Relaxed structures: HfRu2In

In HfRu2In, a fraction x of the In atoms was replaced by Ga. Every composition used one cell of 12 atoms with 3 of these sites, and the atoms and the lattice relaxed.

HfRu2In (Immm), relaxed in r2SCAN (our DFT code):
{"group": "Immm", "cell": {"a": 4.54, "b": 4.543, "c": 6.423}, "sites": [["Hf", "2a", 0, 0, 0], ["In", "2c", 0, 0, 0.5], ["Ru", "4j", 0, 0.5, 0.2499]]}

HfRu2In (Immm), relaxed in PBEsol (our DFT code):
{"group": "Immm", "cell": {"a": 4.514, "b": 4.517, "c": 6.386}, "sites": [["Hf", "2a", 0, 0, 0], ["In", "2c", 0, 0, 0.5], ["Ru", "4j", 0, 0.5, 0.2499]]}

HfRu2In (Immm), relaxed in BEEF-vdW (VASP):
{"group": "Immm", "cell": {"a": 4.581, "b": 4.585, "c": 6.481}, "sites": [["Hf", "2a", 0, 0, 0], ["In", "2c", 0, 0, 0.5], ["Ru", "4j", 0, 0.5, 0.2499]]}

HfRu2In (Immm), relaxed in r2SCAN+SOC (our DFT code):
{"group": "Immm", "cell": {"a": 4.539, "b": 4.542, "c": 6.421}, "sites": [["Hf", "2a", 0, 0, 0], ["In", "2c", 0, 0, 0.5], ["Ru", "4j", 0, 0.5, 0.2499]]}

HfRu2In (Immm), relaxed in HSE06 (our DFT code):
{"group": "Immm", "cell": {"a": 4.533, "b": 4.536, "c": 6.413}, "sites": [["Hf", "2a", 0, 0, 0], ["In", "2c", 0, 0, 0.5], ["Ru", "4j", 0, 0.5, 0.2501]]}

Hf3Ru6In2Ga (Immm), relaxed in PBEsol (our DFT code):
{"group": "Immm", "cell": {"a": 4.472, "b": 6.332, "c": 13.414}, "sites": [["Ga", "2b", 0, 0.5, 0.5], ["Hf", "2c", 0, 0, 0.5], ["Hf", "4i", 0, 0, 0.167], ["In", "4j", 0, 0.5, 0.1661], ["Ru", "4g", 0, 0.2395, 0], ["Ru", "8l", 0, 0.2557, 0.3372]]}

Hf3Ru6In2Ga (Immm), relaxed in BEEF-vdW (VASP):
{"group": "Immm", "cell": {"a": 4.537, "b": 6.425, "c": 13.611}, "sites": [["Ga", "2b", 0, 0.5, 0.5], ["Hf", "2c", 0, 0, 0.5], ["Hf", "4i", 0, 0, 0.1664], ["In", "4j", 0, 0.5, 0.1663], ["Ru", "4g", 0, 0.24, 0], ["Ru", "8l", 0, 0.2554, 0.3371]]}

Hf3Ru6In2Ga (Immm), relaxed in r2SCAN+SOC (our DFT code):
{"group": "Immm", "cell": {"a": 4.496, "b": 6.367, "c": 13.486}, "sites": [["Ga", "2b", 0, 0.5, 0.5], ["Hf", "2c", 0, 0, 0.5], ["Hf", "4i", 0, 0, 0.1664], ["In", "4j", 0, 0.5, 0.1663], ["Ru", "4g", 0, 0.2403, 0], ["Ru", "8l", 0, 0.2553, 0.3371]]}

Hf3Ru6In2Ga (Immm), relaxed in HSE06 (our DFT code):
{"group": "Immm", "cell": {"a": 4.49, "b": 6.359, "c": 13.479}, "sites": [["Ga", "2b", 0, 0.5, 0.5], ["Hf", "2c", 0, 0, 0.5], ["Hf", "4i", 0, 0, 0.1658], ["In", "4j", 0, 0.5, 0.1666], ["Ru", "4g", 0, 0.2414, 0], ["Ru", "8l", 0, 0.2548, 0.3368]]}

Hf3Ru6InGa2 (Immm), relaxed in PBEsol (our DFT code):
{"group": "Immm", "cell": {"a": 4.429, "b": 6.271, "c": 13.287}, "sites": [["Ga", "4j", 0, 0.5, 0.3323], ["Hf", "2a", 0, 0, 0], ["Hf", "4i", 0, 0, 0.3337], ["In", "2d", 0, 0.5, 0], ["Ru", "4h", 0, 0.261, 0.5], ["Ru", "8l", 0, 0.245, 0.1699]]}

Hf3Ru6InGa2 (Immm), relaxed in r2SCAN+SOC (our DFT code):
{"group": "Immm", "cell": {"a": 4.451, "b": 6.304, "c": 13.355}, "sites": [["Ga", "4j", 0, 0.5, 0.3326], ["Hf", "2a", 0, 0, 0], ["Hf", "4i", 0, 0, 0.3333], ["In", "2d", 0, 0.5, 0], ["Ru", "4h", 0, 0.2603, 0.5], ["Ru", "8l", 0, 0.2453, 0.1698]]}

Hf3Ru6InGa2 (Immm), relaxed in HSE06 (our DFT code):
{"group": "Immm", "cell": {"a": 4.447, "b": 6.298, "c": 13.355}, "sites": [["Ga", "4j", 0, 0.5, 0.333], ["Hf", "2a", 0, 0, 0], ["Hf", "4i", 0, 0, 0.3328], ["In", "2d", 0, 0.5, 0], ["Ru", "4h", 0, 0.259, 0.5], ["Ru", "8l", 0, 0.2457, 0.1695]]}

HfRu2Ga (Immm), relaxed in r2SCAN (our DFT code):
{"group": "Immm", "cell": {"a": 4.405, "b": 4.413, "c": 6.232}, "sites": [["Ga", "2c", 0, 0, 0.5], ["Hf", "2a", 0, 0, 0], ["Ru", "4j", 0, 0.5, 0.2497]]}

HfRu2Ga (Immm), relaxed in PBEsol (our DFT code):
{"group": "Immm", "cell": {"a": 4.385, "b": 4.39, "c": 6.2}, "sites": [["Ga", "2c", 0, 0, 0.5], ["Hf", "2a", 0, 0, 0], ["Ru", "4j", 0, 0.5, 0.2498]]}

HfRu2Ga (Immm), relaxed in BEEF-vdW (VASP):
{"group": "Immm", "cell": {"a": 4.445, "b": 4.451, "c": 6.286}, "sites": [["Ga", "2c", 0, 0, 0.5], ["Hf", "2a", 0, 0, 0], ["Ru", "4j", 0, 0.5, 0.2498]]}

HfRu2Ga (Immm), relaxed in r2SCAN+SOC (our DFT code):
{"group": "Immm", "cell": {"a": 4.405, "b": 4.411, "c": 6.232}, "sites": [["Ga", "2c", 0, 0, 0.5], ["Hf", "2a", 0, 0, 0], ["Ru", "4j", 0, 0.5, 0.2497]]}

HfRu2Ga (Immm), relaxed in HSE06 (our DFT code):
{"group": "Immm", "cell": {"a": 4.4, "b": 4.414, "c": 6.229}, "sites": [["Ga", "2c", 0, 0, 0.5], ["Hf", "2a", 0, 0, 0], ["Ru", "4j", 0, 0.5, 0.2496]]}
